SrCuTeO6 (P-31c)

This crystal was derived from SrCuTeO6 (P312) by rearranging the Cu and Te atoms into a pattern of space group P-31c.

r2SCAN: meta-GGA DFT (VASP), gave the structure
SevenNet-l3i5: machine-learned potential, relaxed for itself
BEEF-vdW: plane-wave DFT (VASP), relaxed for itself

Computing times, on virtual CPUs of a shared Intel Xeon server
Method | k-points | One run
r2SCAN (VASP) | 7×7×3 | not given
r2SCAN (GPAW) | 7×7×3 | 18 min on 8 CPUs
BEEF-vdW (VASP) | 7×7×3 | not given
HSE06 (VASP) | 4×4×2 | not given
SevenNet-l3i5 | n/a | 1 s on 1 CPU
PBEsol+DMFT (w2dynamics) | 8×8×4 | not given
One run is the wall time to compute the 18-atom cell from scratch, at fixed geometry with those k-points, plus any analysis of its bands, orbitals and charges, which differs between methods. DMFT's k-points and times are for primitive cells, which can have fewer atoms, and one run covers its bands and all the iterations of its loop.

BEEF-vdW is a GGA with nonlocal correlation for dispersion forces, fitted with surface chemistry in mind. The density of states is a broadened average over interpolated bands, and can be 20% or more from the value at the Fermi level itself.

Formation energy (eV/atom): r2SCAN gives −1.445, SevenNet-l3i5 gives −1.280, BEEF-vdW gives −1.309
Volume per atom (Å³): r2SCAN gives 13.55, SevenNet-l3i5 gives 14.02, BEEF-vdW gives 14.27
Bulk modulus (GPa): SevenNet-l3i5 gives 87
Density of states within 0.4 eV of E_F (states/eV per atom): r2SCAN gives 0.49, BEEF-vdW gives 0.52

It has no band gap in r2SCAN, and the states at the Fermi level are mainly O p and Cu d. Dynamical mean-field theory (PBEsol+DMFT in w2dynamics; U = 9.4 eV and J = 0.98 eV on Cu d; a static U of 8 eV on O p and 2 eV on Te p) describes the paramagnet at 600 K. Such results depend on U and J, and some true Mott insulators stay metals. The paramagnet is a Fermi liquid. It has a mass enhancement of 1.3 and no large unscreened d moment.

At 0 K, SevenNet-l3i5 finds no imaginary vibration in a supercell of 72 atoms. In r2SCAN another ordering, of space group P312, lies 13 meV/atom lower.

The crystal is trigonal, P-31c (No. 163), with a = 5.102 Å, c = 10.825 Å. Its sites are O 12i (0.3849, 0.0025, 0.3511); Cu 2c (1/3, 2/3, 1/4); Te 2d (2/3, 1/3, 1/4); Sr 2b (0, 0, 0).